Crystal record: Cu12In3Sn (P4/mmm)

This crystal was built from Ag12In3Sn (P4/mmm) by replacing Ag by Cu.

How was it computed?
Structure relaxed by r2SCAN in a DFT program. Relaxed separately: the hybrid HSE06, PBEsol and the machine-learned potential SevenNet-l3i5.

Computing times, on virtual CPUs of a shared AMD EPYC server
Method | k-points | One run
r2SCAN | 8×8×2 | 96 s on 1 CPU
PBEsol | 8×8×2 | 55 s on 1 CPU
r2SCAN+rVV10 | 8×8×2 | 35 s on 2 CPUs
HSEsol | 8×8×2 | 54 s on 8 CPUs
HSE06 | 8×8×2 | 55 s on 8 CPUs
SevenNet-l3i5 | n/a | under 1 s on 1 CPU
One run is the wall time to compute the 16-atom cell from scratch, at fixed geometry with those k-points, plus any analysis of its bands, orbitals and charges, which differs between methods.

HSE06 tends to make a metal's bands too wide and its moments too large, so a GGA is often nearer to measurement. The density of states is a broadened average over interpolated bands, and can be 20% or more from the value at the Fermi level itself.

Where are the atoms?
The crystal is tetragonal (P4/mmm). Its primitive cell in POSCAR format:
Cu12In3Sn
1.0
3.8306 0 0
0 3.8306 0
0 0 15.1115
Cu In Sn
12 3 1
Direct
0 0 0
0 0 0.5
0 0 0.2509
0 0 0.7491
0 0.5 0.1248
0 0.5 0.8752
0.5 0 0.1248
0.5 0 0.8752
0 0.5 0.3753
0 0.5 0.6247
0.5 0 0.3753
0.5 0 0.6247
0.5 0.5 0
0.5 0.5 0.2496
0.5 0.5 0.7504
0.5 0.5 0.5

What does the calculation predict?
Property | r2SCAN | HSE06 | PBEsol | SevenNet-l3i5
Formation energy (eV/atom) | 0.033 | −0.027 | 0.023 | 0.020
Volume per atom (Å³) | 13.86 | 14.33 | 13.65 | 14.39
Bulk modulus (GPa) | n/a | n/a | n/a | 112
Density of states within 0.4 eV of E_F (states/eV per atom) | 0.28 | 0.24 | 0.30 | n/a
Highest phonon at Γ (cm⁻¹) | n/a | n/a | 212 | 192

It has no band gap in r2SCAN. It has none in HSEsol or HSE06 either.

What is known of its stability?
At 0 K, PBEsol finds no imaginary vibration at the zone centre. In r2SCAN it is unstable against its elements.